Relaxed structures: RuCoGa2

Films of RuCoGa2 with (110) faces were cut to different thicknesses. Each has the bulk's composition, and bare surfaces. The in-plane lattice was held at the bulk's, and all atoms relaxed.

The (110) surface of RuCoGa2 (P4/mmm), 4.1 Å film, relaxed in LDA (GPAW):
8
Lattice="5.7619 0 0 0 4.1174 0 0 0 15.0577" pbc="T T F"
Ga 1.42 2.059 6.318
Ga 4.341 2.059 6.318
Ru 2.881 0 6.578
Co 0 0 6.803
Co 0 2.059 8.254
Ru 2.881 2.059 8.48
Ga 1.42 0 8.74
Ga 4.341 0 8.74

The (110) surface of RuCoGa2 (P4/mmm), 6.2 Å film, relaxed in LDA (GPAW):
12
Lattice="5.7619 0 0 0 4.1174 0 0 0 17.1153" pbc="T T F"
Ga 1.374 2.059 6.399
Ga 4.388 2.059 6.399
Co 0 0 6.644
Ru 2.881 0 6.563
Ga 1.385 0 8.558
Ga 4.377 0 8.558
Co 0 2.059 8.558
Ru 2.881 2.059 8.558
Co 0 0 10.471
Ru 2.881 0 10.552
Ga 1.374 2.059 10.717
Ga 4.388 2.059 10.717

The (110) surface of RuCoGa2 (P4/mmm), 8.2 Å film, relaxed in LDA (GPAW):
16
Lattice="5.7619 0 0 0 4.1174 0 0 0 19.173" pbc="T T F"
Ga 1.37 2.059 6.366
Ga 4.392 2.059 6.366
Ru 2.881 0 6.568
Co 0 0 6.668
Ru 2.881 2.059 8.535
Ga 1.386 0 8.592
Ga 4.376 0 8.592
Co 0 2.059 8.564
Co 0 0 10.609
Ru 2.881 0 10.638
Ga 1.386 2.059 10.581
Ga 4.376 2.059 10.581
Co 0 2.059 12.505
Ru 2.881 2.059 12.605
Ga 1.37 0 12.807
Ga 4.392 0 12.807
